Relaxed structures: ScAl3O6

In ScAl3O6, one Sc atom in 4 was replaced by Ti or Zr. All runs used one cell of 40 atoms, in which the atoms and the lattice relaxed.

Ti substituting for Sc in ScAl3O6 (R3), 1 in 4, spin-polarized, relaxed in PBEsol (VASP):
{"group": "R3", "cell": {"a": 9.821, "c": 13.224}, "sites": [["Al", "3a", 0, 0, 0.1456], ["Al", "3a", 0, 0, 0.3513], ["Al", "3a", 0, 0, 0.6504], ["Al", "9b", 0.0016, 0.5014, 0.6515], ["Al", "9b", 0.1672, 0.3345, 0.6844], ["Al", "9b", 0.1673, 0.3348, 0.4795], ["O", "9b", 0.0112, 0.337, 0.0786], ["O", "9b", 0.0117, 0.8371, 0.0796], ["O", "9b", 0.0305, 0.6797, 0.5844], ["O", "9b", 0.0306, 0.1799, 0.5839], ["O", "9b", 0.1529, 0.4747, 0.5834], ["O", "9b", 0.1555, 0.0199, 0.2504], ["O", "9b", 0.1574, 0.1544, 0.7464], ["O", "9b", 0.1617, 0.6735, 0.0791], ["Sc", "9b", 0.0009, 0.5007, 0.8637], ["Ti", "3a", 0, 0, 0.858]]}

Zr substituting for Sc in ScAl3O6 (R3), 1 in 4, spin-polarized, relaxed in PBEsol (VASP):
{"group": "R3", "cell": {"a": 9.883, "c": 13.227}, "sites": [["Al", "3a", 0, 0, 0.1452], ["Al", "3a", 0, 0, 0.3502], ["Al", "3a", 0, 0, 0.6498], ["Al", "9b", 0.0011, 0.4998, 0.3512], ["Al", "9b", 0.004, 0.5019, 0.1456], ["Al", "9b", 0.1668, 0.8314, 0.9855], ["O", "9b", 0.0113, 0.838, 0.0776], ["O", "9b", 0.0124, 0.3386, 0.0789], ["O", "9b", 0.0305, 0.1776, 0.5839], ["O", "9b", 0.0324, 0.6799, 0.5837], ["O", "9b", 0.1415, 0.4631, 0.5838], ["O", "9b", 0.1543, 0.0205, 0.2499], ["O", "9b", 0.1601, 0.1551, 0.7461], ["O", "9b", 0.1632, 0.6745, 0.0785], ["Sc", "9b", 0.0017, 0.5005, 0.8645], ["Zr", "3a", 0, 0, 0.8675]]}
